Relaxed structures: As4GeS8

In As4GeS8 at 4.5 GPa, every Ge atom was replaced by Si, Sn or Pb. Each began in the structure of As4GeS8, and the atoms and the lattice relaxed at 4.5 GPa within its symmetry.

As4GeS8 (F-43m), at 4.5 GPa, relaxed in r2SCAN (VASP):
{"group": "F-43m", "cell": {"a": 10.268}, "sites": [["As", "16e", 0.1153, 0.1153, 0.3847], ["Ge", "4a", 0, 0, 0], ["S", "16e", 0.1197, 0.1197, 0.6197], ["S", "16e", 0.1232, 0.1232, 0.1232]]}

As4GeS8 (F-43m), at 4.5 GPa, relaxed in PBEsol+D3 (GPAW):
{"group": "F-43m", "cell": {"a": 10.1}, "sites": [["As", "16e", 0.1155, 0.1155, 0.3845], ["Ge", "4a", 0, 0, 0], ["S", "16e", 0.1234, 0.1234, 0.6234], ["S", "16e", 0.1255, 0.1255, 0.1255]]}

As4GeS8 (F-43m), at 4.5 GPa, relaxed in LAK (VASP):
{"group": "F-43m", "cell": {"a": 10.406}, "sites": [["As", "16e", 0.1149, 0.1149, 0.3851], ["Ge", "4a", 0, 0, 0], ["S", "16e", 0.1181, 0.1181, 0.6181], ["S", "16e", 0.1226, 0.1226, 0.1226]]}

As4SiS8 (F-43m), at 4.5 GPa, relaxed in r2SCAN (VASP):
{"group": "F-43m", "cell": {"a": 10.2}, "sites": [["As", "16e", 0.1159, 0.1159, 0.3841], ["S", "16e", 0.1191, 0.1191, 0.1191], ["S", "16e", 0.1199, 0.1199, 0.6199], ["Si", "4a", 0, 0, 0]]}

As4SiS8 (F-43m), at 4.5 GPa, relaxed in PBEsol (VASP):
{"group": "F-43m", "cell": {"a": 10.098}, "sites": [["As", "16e", 0.1162, 0.1162, 0.3838], ["S", "16e", 0.1206, 0.1206, 0.1206], ["S", "16e", 0.1221, 0.1221, 0.6221], ["Si", "4a", 0, 0, 0]]}

As4SnS8 (F-43m), at 4.5 GPa, relaxed in r2SCAN (VASP):
{"group": "F-43m", "cell": {"a": 10.419}, "sites": [["As", "16e", 0.1137, 0.1137, 0.3863], ["S", "16e", 0.1191, 0.1191, 0.6191], ["S", "16e", 0.1308, 0.1308, 0.1308], ["Sn", "4a", 0, 0, 0]]}

As4SnS8 (F-43m), at 4.5 GPa, relaxed in PBEsol (VASP):
{"group": "F-43m", "cell": {"a": 10.315}, "sites": [["As", "16e", 0.1138, 0.1138, 0.3862], ["S", "16e", 0.1212, 0.1212, 0.6212], ["S", "16e", 0.1323, 0.1323, 0.1323], ["Sn", "4a", 0, 0, 0]]}

As4PbS8 (F-43m), at 4.5 GPa, relaxed in r2SCAN (VASP):
{"group": "F-43m", "cell": {"a": 10.482}, "sites": [["As", "16e", 0.1134, 0.1134, 0.3866], ["Pb", "4a", 0, 0, 0], ["S", "16e", 0.1191, 0.1191, 0.6191], ["S", "16e", 0.1348, 0.1348, 0.1348]]}

As4PbS8 (F-43m), at 4.5 GPa, relaxed in PBEsol (VASP):
{"group": "F-43m", "cell": {"a": 10.371}, "sites": [["As", "16e", 0.1137, 0.1137, 0.3863], ["Pb", "4a", 0, 0, 0], ["S", "16e", 0.1213, 0.1213, 0.6213], ["S", "16e", 0.1371, 0.1371, 0.1371]]}

As4PbS8 (F-43m), at 4.5 GPa, relaxed in PBEsol+D3 (GPAW):
{"group": "F-43m", "cell": {"a": 10.288}, "sites": [["As", "16e", 0.1137, 0.1137, 0.3863], ["Pb", "4a", 0, 0, 0], ["S", "16e", 0.1231, 0.1231, 0.6231], ["S", "16e", 0.1375, 0.1375, 0.1375]]}

As4PbS8 (F-43m), at 4.5 GPa, relaxed in LAK (VASP):
{"group": "F-43m", "cell": {"a": 10.628}, "sites": [["As", "16e", 0.1132, 0.1132, 0.3868], ["Pb", "4a", 0, 0, 0], ["S", "16e", 0.1175, 0.1175, 0.6175], ["S", "16e", 0.1344, 0.1344, 0.1344]]}
